Relaxed structures: CdGa2Se4

Biaxial strain was applied to CdGa2Se4 in the (110) plane. Positive strain is tensile. The atoms and the rest of the lattice relaxed, so that the only stress is the imposed one.

CdGa2Se4 (I-4), -0.75% biaxial strain in the (110) plane, relaxed in r2SCAN (VASP):
{"group": "C2", "cell": {"a": 8.161, "b": 10.728, "c": 5.806, "beta": 134.61}, "sites": [["Cd", "2a", 0, 0.9987, 0], ["Ga", "2a", 0, 0.4998, 0], ["Ga", "2b", 0, 0.2495, 0.5], ["Se", "4c", 0.2279, 0.6389, 0.9907], ["Se", "4c", 0.2381, 0.3621, 0.4636]]}

CdGa2Se4 (I-4), -0.75% biaxial strain in the (110) plane, relaxed in PBE (VASP):
{"group": "C2", "cell": {"a": 8.237, "b": 10.898, "c": 5.859, "beta": 134.63}, "sites": [["Cd", "2a", 0, 0.9988, 0], ["Ga", "2a", 0, 0.4998, 0], ["Ga", "2b", 0, 0.2496, 0.5], ["Se", "4c", 0.2274, 0.6392, 0.9884], ["Se", "4c", 0.24, 0.3617, 0.465]]}

CdGa2Se4 (I-4), +0.75% biaxial strain in the (110) plane, relaxed in r2SCAN (VASP):
{"group": "C2", "cell": {"a": 8.181, "b": 10.89, "c": 5.819, "beta": 134.61}, "sites": [["Cd", "2a", 0, 0.0012, 0], ["Ga", "2a", 0, 0.5002, 0], ["Ga", "2b", 0, 0.7505, 0.5], ["Se", "4c", 0.2295, 0.3623, 0.9941], ["Se", "4c", 0.2362, 0.6368, 0.4634]]}

CdGa2Se4 (I-4), +0.75% biaxial strain in the (110) plane, relaxed in PBE (VASP):
{"group": "C2", "cell": {"a": 8.262, "b": 11.063, "c": 5.875, "beta": 134.63}, "sites": [["Cd", "2a", 0, 0.0012, 0], ["Ga", "2a", 0, 0.5002, 0], ["Ga", "2b", 0, 0.7503, 0.5], ["Se", "4c", 0.2292, 0.3621, 0.9921], ["Se", "4c", 0.2379, 0.637, 0.4647]]}

CdGa2Se4 (I-4), +1.5% biaxial strain in the (110) plane, relaxed in r2SCAN (VASP):
{"group": "C2", "cell": {"a": 8.142, "b": 10.971, "c": 5.823, "beta": 134.22}, "sites": [["Cd", "2a", 0, 0.0025, 0], ["Ga", "2a", 0, 0.5003, 0], ["Ga", "2b", 0, 0.7509, 0.5], ["Se", "4c", 0.2316, 0.3624, 0.9976], ["Se", "4c", 0.2355, 0.6357, 0.4625]]}

CdGa2Se4 (I-4), +1.5% biaxial strain in the (110) plane, relaxed in PBE (VASP):
{"group": "C2", "cell": {"a": 8.226, "b": 11.145, "c": 5.882, "beta": 134.26}, "sites": [["Cd", "2a", 0, 0.0022, 0], ["Ga", "2a", 0, 0.5003, 0], ["Ga", "2b", 0, 0.7506, 0.5], ["Se", "4c", 0.2313, 0.3624, 0.9957], ["Se", "4c", 0.2373, 0.636, 0.4639]]}

CdGa2Se4 (I-4), +1.5% biaxial strain in the (110) plane, other dimensions held, relaxed in r2SCAN (VASP):
{"group": "C2", "cell": {"a": 8.223, "b": 10.971, "c": 5.858, "beta": 134.57}, "sites": [["Cd", "2a", 0, 0.9986, 0], ["Ga", "2a", 0, 0.4997, 0], ["Ga", "2b", 0, 0.7496, 0.5], ["Se", "4c", 0.2291, 0.3643, 0.4631], ["Se", "4c", 0.2329, 0.6367, 0.0011]]}

CdGa2Se4 (I-4), +1.5% biaxial strain in the (110) plane, other dimensions held, relaxed in PBE (VASP):
{"group": "C2", "cell": {"a": 8.3, "b": 11.145, "c": 5.913, "beta": 134.57}, "sites": [["Cd", "2a", 0, 0.9987, 0], ["Ga", "2a", 0, 0.4997, 0], ["Ga", "2b", 0, 0.7497, 0.5], ["Se", "4c", 0.2286, 0.3641, 0.4644], ["Se", "4c", 0.2345, 0.6369, 0.0031]]}
